Pd2GaSb (Pmn21)

Pd2GaSb was built from Pt2GaSb (Pmn21; itself made from NiSi by substitution) by replacing Pt by Pd.

Method
VASP relaxed the cell in PBEsol, with PBE PAW potentials (Ga_d, Pd, Sb), a 450 eV cutoff, Gaussian smearing of 0.1 eV. A copy was also relaxed with the machine-learned potential PET-MAD-S 1.6.

Computing times, on virtual CPUs of a shared server
Method | k-points | One run
PBEsol (VASP) | 10×7×7 | 4.3 min on 1 CPU
MS2 (VASP) | 10×7×7 | 3.6 min on 4 CPUs
PET-MAD-S 1.6 | n/a | under 1 s on 1 CPU
One run is the wall time to compute the 8-atom cell from scratch, at fixed geometry with those k-points, plus any analysis of its bands, orbitals and charges, which differs between methods.

The density of states is a broadened average over interpolated bands, and can be 20% or more from the value at the Fermi level itself.

Structure
The crystal is orthorhombic (Pmn21). Its primitive cell in POSCAR format:
Pd2GaSb
1.0
3.7347 0 0
0 5.9875 0
0 0 6.2345
Ga Sb Pd
2 2 4
Direct
0 0.9405 0.4078
0.5 0.0595 0.9078
0.5 0.5687 0.5854
0 0.4313 0.0854
0.5 0.2243 0.319
0 0.2451 0.6879
0.5 0.7549 0.1879
0 0.7757 0.819

Stability
At 0 K, PET-MAD-S 1.6 finds no imaginary vibration in a supercell of 64 atoms.

Properties
Property | Method and value
Formation energy (eV/atom) | PBEsol gives −0.539, PET-MAD-S 1.6 gives −0.515
Volume per atom (Å³) | PBEsol gives 17.43, PET-MAD-S 1.6 gives 17.93
Bulk modulus (GPa) | PET-MAD-S 1.6 gives 107
Density of states at E_F (states/eV per atom) | PBEsol gives 0.28

It has no band gap in PBEsol.